Relaxed structures: Zr3Ru2NiGa3

Films of Zr3Ru2NiGa3 with (10-10) faces were cut to different thicknesses. Each has the bulk's composition, and bare surfaces. Indices refer to the conventional cell of the ordered crystal (P-62m). The in-plane lattice was held at the bulk's, and all atoms relaxed.

Zr3Ru2NiGa3 (P-62m), relaxed in PBEsol:
{"group": "P-62m", "cell": {"a": 7.107, "c": 3.309}, "sites": [["Ga", "3g", 0, 0.257, 0.5], ["Ni", "1a", 0, 0, 0], ["Ru", "2d", "1/3", "2/3", 0.5], ["Zr", "3f", 0, 0.6019, 0]]}

The (10-10) surface of Zr3Ru2NiGa3 (P-62m), 6.1 Å film, relaxed in r2SCAN:
9
Lattice="7.1539 0 0 0 3.3335 0 0 0 17.8987" pbc="T T F"
Zr 5.097 0 6.686
Ru 7.046 1.667 6.91
Ga 2.597 1.667 7.448
Zr 0.671 0 8.949
Ni 3.709 0 8.949
Ga 5.487 1.667 8.949
Ga 2.597 1.667 10.45
Ru 7.046 1.667 10.989
Zr 5.097 0 11.212

The (10-10) surface of Zr3Ru2NiGa3 (P-62m), 6.1 Å film, relaxed in PBEsol:
9
Lattice="7.1073 0 0 0 3.309 0 0 0 17.8987" pbc="T T F"
Zr 5.069 0 6.696
Ru 7.01 1.654 6.929
Ga 2.576 1.654 7.43
Zr 0.668 0 8.949
Ni 3.668 0 8.949
Ga 5.445 1.654 8.949
Ga 2.576 1.654 10.469
Ru 7.01 1.654 10.97
Zr 5.069 0 11.202

The (10-10) surface of Zr3Ru2NiGa3 (P-62m), 12.3 Å film, relaxed in r2SCAN:
18
Lattice="7.1539 0 0 0 3.3335 0 0 0 24.0269" pbc="T T F"
Zr 5.057 0 6.681
Ru 7.047 1.667 6.878
Ga 2.616 1.667 7.193
Zr 0.714 0 8.882
Ni 3.612 0 8.931
Ga 5.436 1.667 8.982
Ga 2.666 1.667 10.489
Ru 0.021 1.667 10.97
Zr 5.024 0 11.423
Zr 1.447 0 12.604
Ru 3.598 1.667 13.057
Ga 6.243 1.667 13.538
Ga 1.859 1.667 15.045
Ni 0.035 0 15.096
Zr 4.291 0 15.145
Ga 6.193 1.667 16.834
Ru 3.47 1.667 17.148
Zr 1.48 0 17.346

The (10-10) surface of Zr3Ru2NiGa3 (P-62m), 12.3 Å film, relaxed in PBEsol:
18
Lattice="7.1073 0 0 0 3.309 0 0 0 24.0269" pbc="T T F"
Zr 5.038 0 6.712
Ru 7.014 1.654 6.92
Ga 2.592 1.654 7.203
Zr 0.71 0 8.907
Ni 3.581 0 8.941
Ga 5.401 1.654 9
Ga 2.645 1.654 10.506
Ru 0.017 1.654 10.981
Zr 4.985 0 11.418
Zr 1.431 0 12.609
Ru 3.571 1.654 13.046
Ga 6.199 1.654 13.521
Ga 1.848 1.654 15.027
Ni 0.027 0 15.086
Zr 4.263 0 15.12
Ga 6.146 1.654 16.824
Ru 3.461 1.654 17.107
Zr 1.484 0 17.315

The (10-10) surface of Zr3Ru2NiGa3 (P-62m), 18.4 Å film, relaxed in r2SCAN:
27
Lattice="7.1539 0 0 0 3.3335 0 0 0 30.1552" pbc="T T F"
Zr 5.053 0 6.648
Ru 7.042 1.667 6.844
Ga 2.615 1.667 7.175
Zr 0.701 0 8.851
Ni 3.606 0 8.902
Ga 5.434 1.667 8.948
Ga 2.649 1.667 10.457
Ru 0.009 1.667 10.945
Zr 5.012 0 11.386
Zr 1.439 0 12.606
Ru 3.592 1.667 13.025
Ga 6.26 1.667 13.489
Ni 0.016 0 15.078
Zr 4.325 0 15.078
Ga 1.839 1.667 15.078
Ga 6.26 1.667 16.666
Ru 3.592 1.667 17.13
Zr 1.439 0 17.55
Zr 5.012 0 18.769
Ru 0.009 1.667 19.21
Ga 2.649 1.667 19.698
Ga 5.434 1.667 21.207
Zr 0.701 0 21.304
Ni 3.606 0 21.253
Ga 2.615 1.667 22.98
Ru 7.042 1.667 23.311
Zr 5.053 0 23.507

The (10-10) surface of Zr3Ru2NiGa3 (P-62m), 18.4 Å film, relaxed in PBEsol:
27
Lattice="7.1073 0 0 0 3.309 0 0 0 30.1552" pbc="T T F"
Zr 5.035 0 6.702
Ru 7.011 1.654 6.908
Ga 2.59 1.654 7.206
Zr 0.699 0 8.897
Ni 3.576 0 8.932
Ga 5.398 1.654 8.988
Ga 2.631 1.654 10.493
Ru 0.008 1.654 10.974
Zr 4.977 0 11.405
Zr 1.426 0 12.627
Ru 3.566 1.654 13.034
Ga 6.212 1.654 13.493
Ni 0.012 0 15.078
Zr 4.293 0 15.078
Ga 1.834 1.654 15.078
Ga 6.212 1.654 16.662
Ru 3.566 1.654 17.121
Zr 1.426 0 17.528
Zr 4.977 0 18.75
Ru 0.008 1.654 19.182
Ga 2.631 1.654 19.662
Ni 3.576 0 21.223
Ga 5.398 1.654 21.167
Zr 0.699 0 21.258
Ga 2.59 1.654 22.949
Ru 7.011 1.654 23.247
Zr 5.035 0 23.453
